Relaxed structures: VNbO4

A uniaxial stress strained VNbO4 along [100]. Positive strain is tensile. Indices refer to the conventional cell of the ordered crystal (Cmmm). On the tetragonal axes of the simpler crystal in which V and Nb aren't told apart, [100] is of the type <110>. The atoms and the rest of the lattice relaxed, so that the only stress is the imposed one.

VNbO4 (Cmmm), +1.2% uniaxial strain along [100], spin-polarized, relaxed in PBEsol (VASP):
{"group": "Cmmm", "cell": {"a": 6.647, "b": 6.666, "c": 2.938}, "sites": [["Nb", "2a", 0, 0, 0], ["O", "4g", 0.1975, 0.5, 0], ["O", "4j", 0, 0.2043, 0.5], ["V", "2c", 0, 0.5, 0.5]]}

VNbO4 (Cmmm), +2.4% uniaxial strain along [100], spin-polarized, relaxed in PBEsol (VASP):
{"group": "Cmmm", "cell": {"a": 6.673, "b": 6.726, "c": 2.922}, "sites": [["Nb", "2a", 0, 0, 0], ["O", "4h", 0.2051, 0, 0.5], ["O", "4i", 0, 0.3019, 0], ["V", "2c", 0, 0.5, 0.5]]}

VNbO4 (Cmmm), +2.4% uniaxial strain along [100], other dimensions held, spin-polarized, relaxed in PBEsol (VASP):
{"group": "Cmmm", "cell": {"a": 6.661, "b": 6.726, "c": 2.954}, "sites": [["Nb", "2a", 0, 0, 0], ["O", "4h", 0.2031, 0, 0.5], ["O", "4i", 0, 0.3021, 0], ["V", "2c", 0, 0.5, 0.5]]}
